Crystal record: Pb3CdS4 (R-3m)

Pb3CdS4 was derived from Pb3HgS4 (R-3m; itself made from Pb3CdSe4 by substitution) by replacing Hg by Cd.

How was it computed?
We optimised the atoms and lattice with plane-wave PBEsol in VASP, keeping the symmetry. We then ran the hybrid HSEsol (VASP) on the result. For comparison we relaxed it with the machine-learned potential PET-MAD-S 1.6.

Computing times, on virtual CPUs of a shared server
Method | k-points | One run
PBEsol (VASP) | 8×8×8 | 2.5 min on 4 CPUs
r2SCAN (VASP) | 8×8×8 | 16 min on 4 CPUs
HSEsol (VASP) | 4×4×4 | 15 min on 8 CPUs
PET-MAD-S 1.6 | n/a | under 1 s on 1 CPU
One run is the wall time to compute the 8-atom cell from scratch, at fixed geometry with those k-points, plus any analysis of its bands, orbitals and charges, which differs between methods.

Spin-orbit coupling is left out of the properties listed below, though the crystal holds Pb. The formation energy's elemental references include the S8 molecule.

Where are the atoms?
The crystal is trigonal (R-3m). Its primitive cell in JSON:
{"lattice_angstrom": [[-4.0876, 0.0, 0.0], [2.0438, -3.54, 0.0], [2.0438, 1.18, 13.3233]], "species": ["S", "S", "S", "S", "Cd", "Pb", "Pb", "Pb"], "fractional": [[0.7538, 0.8769, 0.6308], [0.2623, 0.6312, 0.8935], [0.7377, 0.3688, 0.1065], [0.2462, 0.1231, 0.3692], [0.0, 0.0, 0.0], [0.4926, 0.7463, 0.239], [0.0, 0.5, 0.5], [0.5074, 0.2537, 0.761]]}

What does the calculation predict?
Method | Band gap (eV) | Formation energy (eV/atom) | Volume per atom (Å³) | Bulk modulus (GPa)
PBEsol | 0.50 | −0.538 | 24.10 | n/a
HSEsol | 0.98 | n/a | n/a | n/a
PET-MAD-S 1.6 | n/a | −0.706 | 24.98 | 61

In PBEsol the gap is nearly direct; the valence edge is mainly S p and Pb s; the conduction edge is mainly Pb p and S s.

What is known of its stability?
At 0 K, PET-MAD-S 1.6 finds no imaginary vibration in a supercell of 32 atoms.